Relaxed structures: NiSi

Hydrostatic pressure was applied to NiSi. The atoms and the lattice relaxed at each pressure.

NiSi (Pmmn), at 4 GPa, relaxed in PBE (VASP):
{"group": "Pmmn", "origin": 2, "cell": {"a": 2.98, "b": 3.269, "c": 4.695}, "sites": [["Ni", "2a", 0.25, 0.25, 0.3431], ["Si", "2a", 0.25, 0.25, 0.8436]]}

NiSi (Pmmn), at 4 GPa, relaxed in PBEsol (SIESTA):
{"group": "Pmmn", "origin": 2, "cell": {"a": 2.937, "b": 3.218, "c": 4.668}, "sites": [["Ni", "2a", 0.25, 0.25, 0.3451], ["Si", "2a", 0.25, 0.25, 0.8437]]}

NiSi (Pmmn), at 8 GPa, relaxed in PBE (VASP):
{"group": "Pmmn", "origin": 2, "cell": {"a": 2.94, "b": 3.26, "c": 4.674}, "sites": [["Ni", "2a", 0.25, 0.25, 0.3438], ["Si", "2a", 0.25, 0.25, 0.8441]]}

NiSi (Pmmn), at 8 GPa, relaxed in PBEsol (SIESTA):
{"group": "Pmmn", "origin": 2, "cell": {"a": 2.895, "b": 3.22, "c": 4.652}, "sites": [["Ni", "2a", 0.25, 0.25, 0.3451], ["Si", "2a", 0.25, 0.25, 0.8441]]}

NiSi (Pmmn), at 12 GPa, relaxed in PBE (VASP):
{"group": "Pmmn", "origin": 2, "cell": {"a": 2.905, "b": 3.25, "c": 4.655}, "sites": [["Ni", "2a", 0.25, 0.25, 0.3444], ["Si", "2a", 0.25, 0.25, 0.8446]]}

NiSi (Pmmn), at 12 GPa, relaxed in PBEsol (GPAW):
{"group": "Pmmn", "origin": 2, "cell": {"a": 2.846, "b": 3.259, "c": 4.628}, "sites": [["Ni", "2a", 0.25, 0.25, 0.345], ["Si", "2a", 0.25, 0.25, 0.8434]]}

NiSi (Pmmn), at 12 GPa, relaxed in r2SCAN (VASP):
{"group": "Pmmn", "origin": 2, "cell": {"a": 2.82, "b": 3.272, "c": 4.621}, "sites": [["Ni", "2a", 0.25, 0.25, 0.3449], ["Si", "2a", 0.25, 0.25, 0.8443]]}
